Relaxed structures: Fe6CoNi3

The amount of Pt in Fe6CoNi3 was varied, by putting it in place of one Ni atom (site 3 of 3) in cells of 40 and 20 atoms. In each cell the atoms and the lattice relaxed.

Pt substituting for Ni (site 3 of 3) in Fe6CoNi3 (P4mm), 8.33% Pt, spin-polarized, relaxed in r2SCAN:
{"group": "I4mm", "cell": {"a": 5.033, "c": 36.417}, "sites": [["Co", "2a", 0, 0, 0.4505], ["Co", "2a", 0, 0, 0.9505], ["Co", "4b", 0, 0.5, 0.4505], ["Fe", "2a", 0, 0, 0.2512], ["Fe", "2a", 0, 0, 0.7509], ["Fe", "4b", 0, 0.5, 0.2511], ["Fe", "8c", 0.246, 0.246, 0.198], ["Fe", "8c", 0.2464, 0.2464, 0.0969], ["Fe", "8c", 0.2497, 0.2497, 0.5001], ["Fe", "8c", 0.2498, 0.2498, 0.8043], ["Fe", "8c", 0.2499, 0.2499, 0.4008], ["Ni", "2a", 0, 0, 0.048], ["Ni", "2a", 0, 0, 0.1474], ["Ni", "2a", 0, 0, 0.3526], ["Ni", "2a", 0, 0, 0.5484], ["Ni", "2a", 0, 0, 0.8527], ["Ni", "4b", 0, 0.5, 0.0483], ["Ni", "4b", 0, 0.5, 0.1475], ["Ni", "4b", 0, 0.5, 0.3526], ["Pt", "2a", 0, 0, 0.6476]]}

Pt substituting for Ni (site 3 of 3) in Fe6CoNi3 (P4mm), 8.33% Pt, spin-polarized, relaxed in PBEsol:
{"group": "I4mm", "cell": {"a": 4.917, "c": 36.265}, "sites": [["Co", "2a", 0, 0, 0.4503], ["Co", "2a", 0, 0, 0.9504], ["Co", "4b", 0, 0.5, 0.4504], ["Fe", "2a", 0, 0, 0.2515], ["Fe", "2a", 0, 0, 0.7512], ["Fe", "4b", 0, 0.5, 0.2513], ["Fe", "8c", 0.2459, 0.2459, 0.1986], ["Fe", "8c", 0.2467, 0.2467, 0.0968], ["Fe", "8c", 0.2498, 0.2498, 0.8039], ["Fe", "8c", 0.2499, 0.2499, 0.4991], ["Fe", "8c", 0.25, 0.25, 0.9016], ["Ni", "2a", 0, 0, 0.0477], ["Ni", "2a", 0, 0, 0.1476], ["Ni", "2a", 0, 0, 0.3527], ["Ni", "2a", 0, 0, 0.548], ["Ni", "2a", 0, 0, 0.8527], ["Ni", "4b", 0, 0.5, 0.048], ["Ni", "4b", 0, 0.5, 0.1476], ["Ni", "4b", 0, 0.5, 0.3527], ["Pt", "2a", 0, 0, 0.648]]}

Pt substituting for Ni (site 3 of 3) in Fe6CoNi3 (P4mm), 16.7% Pt, spin-polarized, relaxed in r2SCAN:
20
Lattice="-2.5408 2.5408 0 -2.5408 -2.5408 0 2.5408 0 18.1052" pbc="T T T"
Fe -1.27 -1.27 0.087
Fe -1.27 1.27 0.085
Fe -2.541 0 2
Fe 0 0 2
Ni -1.27 -1.27 3.738
Ni -1.27 1.27 3.74
Fe -2.541 0 5.475
Fe 0 0 5.475
Co -1.27 -1.27 7.246
Co -1.27 1.27 7.248
Fe -2.541 0 9.008
Fe 0 0 9.008
Ni -1.27 -1.27 10.735
Ni -1.27 1.27 10.738
Fe -2.541 0 12.498
Fe 0 0 12.498
Pt -1.27 -1.27 14.396
Ni -1.27 1.27 14.396
Fe -2.541 0 16.286
Fe 0 0 16.286

Pt substituting for Ni (site 3 of 3) in Fe6CoNi3 (P4mm), 16.7% Pt, spin-polarized, relaxed in PBEsol:
20
Lattice="-2.4834 2.4834 0 -2.4834 -2.4834 0 2.4834 0 18.0877" pbc="T T T"
Fe -1.242 -1.242 0.093
Fe -1.242 1.242 0.095
Fe -2.483 0 1.983
Fe 0 0 1.983
Ni -1.242 -1.242 3.729
Ni -1.242 1.242 3.73
Fe -2.483 0 5.485
Fe 0 0 5.485
Co -1.242 -1.242 7.232
Co -1.242 1.242 7.233
Fe -2.483 0 8.978
Fe 0 0 8.978
Ni -1.242 -1.242 10.727
Ni -1.242 1.242 10.733
Fe -2.483 0 12.487
Fe 0 0 12.487
Pt -1.242 -1.242 14.392
Ni -1.242 1.242 14.384
Fe -2.483 0 16.288
Fe 0 0 16.288
